Tetragonal YNbAsO from first principles

The starting structure is a calculated one from the Open Quantum Materials Database.

How was it computed?
r2SCAN: meta-GGA DFT (our DFT code), gave the structure
HSE06: hybrid DFT (our DFT code), at the r2SCAN geometry
PBEsol: plane-wave DFT (our DFT code), relaxed for itself
SevenNet-0: machine-learned potential, relaxed for itself

Computing times, on virtual CPUs of a shared AMD EPYC server
Method | k-points | One run
r2SCAN (our DFT code) | 9×9×4 | 51 s on 1 CPU
r2SCAN (VASP) | 9×9×4 | not given
PBEsol (our DFT code) | 9×9×4 | 42 s on 1 CPU
TM (VASP) | 9×9×4 | not given
r2SCAN (our DFT code, second run) | 9×9×4 | 42 s on 1 CPU
HSE06 (our DFT code) | 9×9×4 | 2.7 min on 6 CPUs
HISS (our DFT code) | 9×9×4 | 2.7 min on 6 CPUs
SevenNet-0 | n/a | under 1 s on 1 CPU
PBEsol+DMFT (w2dynamics) | 10×10×4 | not given
One run is the wall time to compute the 8-atom cell from scratch, at fixed geometry with those k-points, plus any analysis of its bands, orbitals and charges, which differs between methods. DMFT's k-points and times are for primitive cells, which can have fewer atoms, and one run covers its bands and all the iterations of its loop.

HSE06 tends to make a metal's bands too wide and its moments too large, so a GGA is often nearer to measurement. The density of states is a broadened average over interpolated bands, and can be 20% or more from the value at the Fermi level itself.

What does the calculation predict?
Formation energy (eV/atom): r2SCAN gives −2.128, PBEsol gives −1.962, SevenNet-0 gives −1.742
Volume per atom (Å³): r2SCAN gives 17.65, PBEsol gives 17.09, SevenNet-0 gives 18.01
Bulk modulus (GPa): SevenNet-0 gives 44
Density of states at E_F (states/eV per atom): r2SCAN gives 0.51, HSE06 gives 0.43, PBEsol gives 0.52
Highest phonon at Γ (cm⁻¹): PBEsol gives 496, SevenNet-0 gives 416

It has no band gap in r2SCAN, and the states at the Fermi level are mainly Nb d. It has none in HSE06 or HISS either. Dynamical mean-field theory (PBEsol+DMFT in w2dynamics; U = 3.1 eV and J = 0.48 eV on Nb d; a static U of 2 eV on As p and 8 eV on O p) describes the paramagnet at 600 K. Such results depend on U and J, and some true Mott insulators stay metals. The paramagnet is a Fermi liquid. It has a mass enhancement of 1.1 and no large unscreened d moment.

What is known of its stability?
At 0 K, SevenNet-0 finds no imaginary vibration in a supercell of 32 atoms.

Where are the atoms?
The crystal is tetragonal (P4/nmm). Its primitive cell in fractional coordinates:
a, b, c = 3.956, 3.956, 9.022 Å; α, β, γ = 90°, 90°, 90°
O 0 0 0.5
O 0.5 0.5 0.5
As 0.5 0 0.8029
As 0 0.5 0.1971
Y 0.5 0 0.3805
Y 0 0.5 0.6195
Nb 0 0 0
Nb 0.5 0.5 0